Relaxed structures from a DFT study of Hf on Ga's site in GaP (F-43m)

They can include metastable forms and reference structures, such as a clean host or a free molecule. Learned potentials proposed many of the starting structures, and made any amorphous part.

A periodic cell (Ga26HfP27, charge -2, net moment 1 μB), relaxed in HSE06:
54
Lattice="-8.178 0 8.178 0 8.178 8.178 -8.178 8.178 0" pbc="T T T"
Ga -8.177 10.934 2.766
P -4.088 4.083 4.09
P -6.824 6.803 4.07
P -9.546 9.529 4.062
Ga -8.182 8.176 5.43
Ga -10.92 10.854 5.437
Ga -5.448 5.462 5.452
Ga -8.166 13.594 5.489
P -6.808 4.1 6.811
P -9.544 6.821 6.812
P -4.066 6.802 6.828
P -12.297 9.529 6.81
P -6.805 9.527 6.81
P -9.552 12.218 6.804
Hf -8.188 0.152 8.164
Ga -8.178 5.454 8.178
Ga -10.926 8.176 8.174
Ga -5.427 8.175 8.185
Ga -13.594 10.931 8.182
Ga -8.176 10.886 8.18
Ga -2.764 10.934 8.18
Ga -10.864 13.596 8.194
Ga -5.485 13.593 8.165
P -9.545 4.1 9.548
P -12.287 6.804 9.531
P -6.81 6.821 9.546
P -12.26 12.294 9.547
P -9.485 14.939 9.494
P -9.547 9.527 9.551
P -4.056 9.526 9.552
P -14.905 9.676 9.635
P -6.8 12.219 9.556
Ga -10.906 5.462 10.906
Ga -13.627 8.182 10.908
Ga -8.172 8.175 10.929
Ga -10.906 10.915 10.907
Ga -5.433 10.851 10.921
Ga -13.61 13.649 10.923
Ga -8.19 13.593 10.872
Ga -10.847 16.267 10.856
P -9.53 6.802 12.289
P -12.271 9.542 12.263
P -6.805 9.527 12.298
P -14.985 12.296 12.274
P -9.55 12.297 12.262
P -12.266 15.052 12.267
Ga -10.917 8.182 13.618
Ga -13.627 10.915 13.628
Ga -8.174 10.937 13.589
Ga -10.922 13.648 13.613
Ga -13.679 16.267 13.684
P -9.649 9.691 14.879
P -12.271 12.295 14.987
P -15.04 14.936 15.044

A periodic cell (Ga26HfP27, net moment 1 μB), relaxed in HSE06:
54
Lattice="-8.178 0 8.178 0 8.178 8.178 -8.178 8.178 0" pbc="T T T"
Ga -2.736 2.74 0.009
Ga -2.747 0.008 2.743
Ga -5.454 2.731 2.728
Ga -8.168 5.438 2.732
Ga -0.015 2.754 2.752
P -4.087 4.093 4.089
P -6.817 6.82 4.083
P -9.545 9.543 4.089
Ga -5.43 0.007 5.438
Ga -8.165 2.755 5.428
Ga -0.013 5.434 5.443
Ga -10.896 5.46 5.446
Ga -5.455 5.458 5.447
Ga -8.179 8.184 5.447
Ga -2.754 8.18 5.436
Ga -2.726 2.731 5.454
Ga -5.452 10.907 5.456
P -6.814 4.1 6.813
P -9.538 6.819 6.812
P -4.099 6.815 6.816
P -12.263 9.546 6.815
P -6.814 9.542 6.814
P -9.544 12.266 6.823
Ga -5.44 2.744 8.172
Ga -13.578 5.409 8.179
Ga -2.77 5.416 8.178
Ga -8.178 5.46 8.179
Ga -10.901 8.183 8.174
Ga -5.453 8.184 8.181
Ga -8.178 10.904 8.178
Hf -8.166 16.317 8.176
P -9.542 4.099 9.544
P -12.257 6.817 9.54
P -6.814 6.819 9.544
P -9.539 9.542 9.543
P -4.093 9.547 9.546
P -12.288 12.258 9.549
P -6.81 12.266 9.535
P -14.937 9.62 9.614
P -9.638 14.915 9.597
Ga -10.9 5.46 10.908
Ga -5.459 5.46 10.91
Ga -13.603 8.18 10.923
Ga -8.176 8.182 10.908
Ga -10.902 10.909 10.898
P -9.539 6.822 12.274
P -6.811 9.541 12.27
P -12.264 9.556 12.266
P -14.994 12.269 12.276
P -9.539 12.27 12.259
P -12.267 15.001 12.268
P -9.596 9.615 14.925
P -14.89 14.899 14.932
P -12.24 12.253 14.983

A periodic cell (Ga26HfP27, charge -3), relaxed in HSE06:
54
Lattice="-8.178 0 8.178 0 8.178 8.178 -8.178 8.178 0" pbc="T T T"
Ga -5.878 7.811 2.292
Ga -5.451 2.751 2.728
Ga -0.172 2.672 2.775
P -4.072 4.112 4.106
P -6.864 6.76 4.147
P -9.631 9.492 4.142
Ga -5.418 5.499 5.479
Ga -8.197 8.154 5.471
Ga -10.883 10.917 5.475
P -12.213 9.493 6.731
P -6.793 4.105 6.775
P -9.548 6.758 6.806
P -4.023 6.844 6.839
P -6.825 9.533 6.819
P -9.521 12.307 6.835
Ga -5.406 2.67 8.012
Ga -8.168 5.412 8.188
Ga -10.881 8.153 8.159
Ga -5.439 8.176 8.178
Ga -8.165 10.93 8.19
Ga -10.793 13.715 8.261
Hf -15.874 8.765 8.663
P -12.23 12.263 9.442
P -12.204 6.756 9.49
P -6.814 6.798 9.543
P -9.534 9.534 9.531
P -6.807 12.316 9.549
P -9.388 15.131 9.508
P -9.581 4.104 9.561
P -4.082 9.547 9.556
P -14.492 10.187 10.053
Ga -10.876 5.496 10.937
Ga -8.176 8.177 10.919
Ga -11.018 10.821 10.899
Ga -13.667 13.507 10.866
Ga -8.252 13.639 10.913
Ga -10.902 16.272 10.879
P -12.378 9.368 12.157
P -9.607 12.203 12.229
P -12.314 14.935 12.222
P -9.513 6.841 12.332
P -6.798 9.547 12.276
P -15.092 12.265 12.303
Ga -13.637 10.822 13.514
Ga -10.895 8.306 13.633
Ga -8.208 10.913 13.632
Ga -10.936 13.58 13.597
Ga -13.655 16.272 13.638
Ga -16.271 13.714 13.743
P -12.303 12.201 14.925
P -9.468 9.549 15.064
P -15.025 15.128 15.149
Ga -10.902 10.911 16.324
Ga -13.619 13.636 16.281

A periodic cell (Ga26HfP27, charge -2, net moment 3 μB), relaxed in HSE06:
54
Lattice="-8.178 0 8.178 0 8.178 8.178 -8.178 8.178 0" pbc="T T T"
Ga -5.456 8.171 2.727
P -4.086 4.09 4.091
P -6.822 6.811 4.085
P -9.541 9.542 4.08
Ga -8.179 2.75 5.431
Ga -2.725 8.142 5.448
Ga -8.175 8.184 5.447
Ga -5.454 5.464 5.462
Ga -10.901 10.894 5.458
P -6.802 4.082 6.815
P -9.541 6.811 6.815
P -4.08 6.802 6.834
P -12.28 9.54 6.817
P -6.803 9.546 6.813
P -9.539 12.266 6.815
Ga -10.924 2.751 8.172
Ga -8.177 5.439 8.179
Ga -10.911 8.182 8.18
Ga -5.441 8.18 8.183
Ga -13.622 10.905 8.21
Ga -8.174 10.911 8.182
Ga -10.878 13.626 8.21
P -12.276 6.812 9.531
P -6.809 6.807 9.545
P -4.07 9.538 9.548
P -12.264 12.266 9.538
P -6.81 12.27 9.547
P -9.541 4.08 9.554
P -9.544 9.546 9.551
P -14.928 9.582 9.609
P -9.54 14.958 9.556
Ga -10.898 5.465 10.898
Ga -8.173 8.18 10.912
Ga -16.326 10.903 10.914
Ga -10.916 10.907 10.927
Ga -5.451 10.891 10.903
Ga -13.619 13.617 10.912
Ga -8.194 13.632 10.893
Ga -10.882 16.315 10.896
P -9.522 6.801 12.272
P -12.262 9.518 12.27
P -6.807 9.538 12.282
P -14.99 12.265 12.264
P -9.54 12.274 12.266
P -12.265 15.011 12.27
Ga -13.608 10.907 13.616
Ga -16.324 13.623 13.647
Ga -10.91 13.615 13.626
Ga -13.642 16.315 13.65
P -9.676 9.665 14.854
P -12.272 12.275 14.998
P -14.988 14.959 14.988
Hf -8.236 8.283 16.3
Ga -13.651 13.635 16.337

A periodic cell (Ga26HfP27, charge -1, net moment 2 μB), relaxed in DD-RSH-CAM:
54
Lattice="-8.178 0 8.178 0 8.178 8.178 -8.178 8.178 0" pbc="T T T"
Ga -2.743 2.744 0.001
Ga -8.175 10.917 2.744
P -4.088 4.088 4.089
P -6.823 6.811 4.08
P -9.545 9.537 4.08
Ga -8.176 2.745 5.435
Ga -8.181 8.179 5.443
Ga -5.449 5.463 5.452
Ga -10.905 10.891 5.451
Ga -8.163 13.605 5.457
P -6.806 4.098 6.811
P -9.542 6.814 6.814
P -4.077 6.81 6.826
P -12.275 9.538 6.811
P -6.811 9.536 6.814
P -9.543 12.255 6.814
Hf -8.186 0.054 8.168
Ga -8.177 5.45 8.179
Ga -10.913 8.179 8.174
Ga -5.441 8.179 8.183
Ga -13.613 10.917 8.182
Ga -8.178 10.901 8.179
Ga -10.897 13.608 8.194
Ga -5.452 13.606 8.165
P -9.545 4.097 9.549
P -12.275 6.811 9.534
P -6.812 6.814 9.544
P -9.543 9.535 9.545
P -4.077 9.537 9.548
P -12.272 12.27 9.539
P -6.811 12.254 9.544
P -14.924 9.624 9.611
P -9.557 14.935 9.566
Ga -10.903 5.464 10.907
Ga -13.617 8.184 10.918
Ga -8.173 8.179 10.915
Ga -10.904 10.913 10.903
Ga -5.45 10.889 10.907
Ga -13.619 13.638 10.912
Ga -8.192 13.603 10.905
Ga -10.889 16.327 10.893
P -9.53 6.811 12.279
P -6.809 9.537 12.28
P -12.268 9.552 12.265
P -14.992 12.271 12.259
P -9.545 12.269 12.276
P -12.266 15.026 12.267
Ga -10.922 8.181 13.613
Ga -13.631 10.912 13.629
Ga -10.914 13.639 13.623
Ga -13.639 16.327 13.645
P -9.624 9.636 14.909
P -12.261 12.268 14.992
P -14.969 14.935 14.973

A periodic cell (Ga26HfP27, charge -2, net moment 1 μB), relaxed in DD-RSH-CAM:
54
Lattice="-8.178 0 8.178 0 8.178 8.178 -8.178 8.178 0" pbc="T T T"
Ga -2.764 2.758 0.005
Ga -5.45 8.18 2.729
Ga -8.179 10.936 2.766
P -4.088 4.083 4.09
P -6.825 6.803 4.069
P -9.546 9.529 4.061
Ga -8.171 2.761 5.411
Ga -8.181 8.175 5.431
Ga -2.738 8.179 5.44
Ga -10.922 10.852 5.436
Ga -5.447 5.463 5.452
Ga -8.168 13.59 5.489
P -6.807 4.103 6.811
P -9.543 6.823 6.813
P -4.064 6.802 6.829
P -12.298 9.528 6.81
P -6.804 9.527 6.809
P -9.553 12.214 6.804
Hf -8.189 0.159 8.163
Ga -8.177 5.454 8.178
Ga -10.926 8.175 8.174
Ga -5.427 8.174 8.184
Ga -13.594 10.933 8.18
Ga -8.176 10.883 8.18
Ga -10.863 13.593 8.192
Ga -5.485 13.59 8.168
P -9.545 4.103 9.548
P -12.288 6.804 9.53
P -6.81 6.823 9.546
P -12.26 12.295 9.547
P -9.484 14.939 9.495
P -9.548 9.527 9.552
P -4.055 9.526 9.551
P -14.906 9.678 9.634
P -6.8 12.216 9.556
Ga -10.906 5.463 10.907
Ga -8.172 8.174 10.929
Ga -5.432 10.849 10.922
Ga -10.906 10.914 10.907
Ga -13.611 13.649 10.921
Ga -8.188 13.589 10.873
Ga -10.845 16.271 10.855
P -9.529 6.802 12.291
P -12.271 9.54 12.263
P -6.805 9.528 12.298
P -14.983 12.298 12.274
P -9.551 12.297 12.263
P -12.265 15.052 12.267
Ga -13.626 10.914 13.628
Ga -10.92 13.648 13.615
Ga -13.68 16.272 13.684
P -9.65 9.695 14.878
P -12.271 12.296 14.986
P -15.039 14.936 15.043

A periodic cell (Ga26HfP27, net moment 1 μB), relaxed in DD-RSH-CAM:
54
Lattice="-8.178 0 8.178 0 8.178 8.178 -8.178 8.178 0" pbc="T T T"
Ga -2.749 0.017 2.745
Ga -5.453 2.73 2.727
Ga -8.173 5.442 2.73
Ga -0.013 2.756 2.75
P -4.089 4.09 4.091
P -6.815 6.82 4.079
P -9.539 9.542 4.09
Ga -5.428 0.016 5.436
Ga -8.168 2.755 5.429
Ga -0.009 5.438 5.446
Ga -5.454 5.46 5.447
Ga -8.177 8.181 5.449
Ga -2.724 2.73 5.453
Ga -10.898 5.46 5.45
Ga -5.455 10.907 5.456
P -6.81 4.098 6.811
P -9.537 6.819 6.815
P -4.093 6.816 6.813
P -12.261 9.549 6.817
P -6.815 9.539 6.817
P -9.543 12.265 6.822
Ga -10.908 2.737 8.181
Ga -5.446 2.74 8.179
Ga -13.583 5.41 8.176
Ga -2.768 5.417 8.18
Ga -8.177 5.456 8.177
Ga -10.903 8.181 8.176
Ga -5.452 8.18 8.18
Ga -8.177 10.904 8.178
Hf -8.168 16.301 8.177
P -9.544 4.1 9.546
P -12.262 6.816 9.542
P -6.818 6.818 9.542
P -9.538 9.539 9.541
P -4.093 9.548 9.541
P -12.287 12.255 9.547
P -6.811 12.265 9.538
P -14.96 9.612 9.6
P -9.64 14.927 9.598
Ga -10.903 5.459 10.91
Ga -5.457 5.461 10.906
Ga -13.611 8.188 10.915
Ga -8.178 8.181 10.908
Ga -10.9 10.907 10.897
P -9.539 6.819 12.277
P -6.813 9.543 12.269
P -12.265 9.555 12.266
P -14.993 12.272 12.274
P -9.54 12.272 12.258
P -12.266 15.001 12.269
Ga -10.922 8.187 13.619
P -9.575 9.607 14.938
P -14.891 14.912 14.932
P -12.242 12.25 14.986

A periodic cell (Ga26HfP27, charge -3), relaxed in DD-RSH-CAM:
54
Lattice="-8.178 0 8.178 0 8.178 8.178 -8.178 8.178 0" pbc="T T T"
Ga -5.87 7.81 2.3
Ga -5.452 2.75 2.727
Ga -0.174 2.672 2.776
P -4.073 4.112 4.106
P -9.633 9.487 4.141
P -6.864 6.761 4.151
Ga -5.413 5.5 5.482
Ga -8.198 8.155 5.474
Ga -10.882 10.918 5.476
P -12.215 9.488 6.728
P -6.794 4.105 6.772
P -9.549 6.754 6.806
P -4.018 6.846 6.842
P -6.822 9.538 6.818
P -9.52 12.309 6.836
Ga -5.405 2.67 8.011
Ga -8.166 5.41 8.189
Ga -10.878 8.154 8.159
Ga -5.438 8.176 8.179
Ga -8.163 10.932 8.192
Ga -10.787 13.718 8.263
Hf -15.881 8.784 8.656
P -12.228 12.263 9.437
P -12.199 6.755 9.49
P -6.812 6.798 9.545
P -9.535 9.538 9.534
P -6.806 12.322 9.55
P -9.375 15.142 9.494
P -9.583 4.105 9.56
P -4.08 9.548 9.556
P -14.483 10.187 10.062
Ga -10.872 5.497 10.943
Ga -8.176 8.177 10.92
Ga -11.027 10.816 10.9
Ga -13.668 13.499 10.865
Ga -8.254 13.644 10.911
Ga -10.899 16.266 10.873
P -12.387 9.351 12.147
P -9.609 12.2 12.223
P -12.318 14.933 12.218
P -9.511 6.842 12.338
P -6.798 9.548 12.279
P -15.097 12.266 12.305
Ga -13.636 10.818 13.504
Ga -10.897 8.307 13.63
Ga -8.213 10.91 13.634
Ga -10.938 13.577 13.595
Ga -13.662 16.266 13.641
Ga -16.268 13.718 13.748
P -12.308 12.198 14.923
P -9.467 9.537 15.065
P -15.04 15.138 15.164
Ga -10.9 10.909 16.32
Ga -13.621 13.641 16.278

A periodic cell (Ga26HfP27, charge -2, net moment 3 μB), relaxed in DD-RSH-CAM:
54
Lattice="-8.178 0 8.178 0 8.178 8.178 -8.178 8.178 0" pbc="T T T"
Ga -5.458 8.167 2.726
P -4.086 4.091 4.09
P -6.822 6.812 4.088
P -9.54 9.542 4.081
Ga -8.178 2.752 5.429
Ga -2.725 8.139 5.447
Ga -8.175 8.184 5.449
Ga -5.455 5.463 5.463
Ga -10.902 10.892 5.457
P -6.801 4.082 6.815
P -9.54 6.811 6.816
P -4.081 6.802 6.835
P -12.28 9.541 6.818
P -6.802 9.548 6.812
P -9.539 12.263 6.815
Ga -10.924 2.753 8.173
Ga -8.177 5.437 8.18
Ga -10.908 8.183 8.18
Ga -5.443 8.18 8.182
Ga -13.622 10.905 8.21
Ga -8.174 10.908 8.182
Ga -10.877 13.625 8.206
Ga -5.472 13.636 8.164
P -12.273 6.813 9.531
P -6.81 6.809 9.544
P -4.07 9.538 9.547
P -12.263 12.269 9.538
P -6.81 12.267 9.547
P -9.54 4.08 9.556
P -9.545 9.547 9.552
P -14.931 9.581 9.606
P -9.542 14.956 9.559
Ga -10.897 5.464 10.897
Ga -8.173 8.18 10.911
Ga -16.327 10.903 10.915
Ga -10.916 10.907 10.926
Ga -5.45 10.889 10.904
Ga -13.62 13.618 10.911
Ga -8.188 13.632 10.894
Ga -10.883 16.319 10.898
P -9.521 6.801 12.27
P -12.264 9.516 12.268
P -6.808 9.538 12.282
P -14.99 12.268 12.265
P -9.539 12.277 12.264
P -12.265 15.011 12.27
Ga -13.609 10.906 13.615
Ga -16.328 13.622 13.647
Ga -10.909 13.616 13.628
Ga -13.641 16.318 13.65
P -9.675 9.666 14.854
P -12.275 12.278 14.999
P -14.987 14.958 14.985
Hf -8.238 8.279 16.298

A periodic cell (Ga26HfP27, charge +1), relaxed in DD-RSH-CAM:
54
Lattice="-8.178 0 8.178 0 8.178 8.178 -8.178 8.178 0" pbc="T T T"
Ga -2.739 2.745 0.029
Ga -5.406 5.413 0.022
Ga -0.026 2.753 2.744
Ga -2.735 5.455 2.734
Ga -2.769 0.049 2.763
Ga -8.156 5.416 2.771
Ga -5.425 8.179 2.753
P -4.098 4.088 4.088
P -6.816 6.827 4.093
P -9.54 9.548 4.098
Ga -5.418 0.049 5.413
Ga -8.149 2.745 5.442
Ga -2.727 2.738 5.45
Ga -0.022 5.414 5.404
Ga -5.452 5.46 5.446
Ga -2.74 8.177 5.439
Ga -10.9 5.458 5.455
Ga -8.185 8.18 5.459
Ga -5.459 10.902 5.46
P -6.815 4.109 6.813
P -9.545 6.815 6.816
P -4.097 6.825 6.813
P -12.254 9.549 6.814
P -6.82 9.541 6.814
P -9.537 12.27 6.818
Ga -5.434 2.754 8.145
Ga -2.775 5.417 8.15
Ga -8.184 5.46 8.178
Ga -10.903 8.179 8.176
Ga -5.465 8.178 8.178
Ga -8.185 10.895 8.176
Hf -8.16 16.235 8.196
P -9.546 4.103 9.547
P -12.265 6.821 9.545
P -6.82 6.814 9.54
P -9.547 9.54 9.54
P -4.106 9.547 9.535
P -12.28 12.255 9.546
P -6.826 12.268 9.531
P -14.956 9.604 9.572
P -9.655 14.908 9.644
Ga -5.457 5.462 10.897
Ga -8.183 8.177 10.895
Ga -10.897 10.905 10.899
Ga -5.462 10.912 10.898
P -9.544 6.821 12.265
P -6.823 9.546 12.252
P -12.261 9.56 12.273
P -14.983 12.255 12.254
P -9.542 12.253 12.283
P -12.269 14.997 12.27
P -14.888 14.906 14.884
P -9.554 9.582 14.984
P -12.251 12.252 14.988
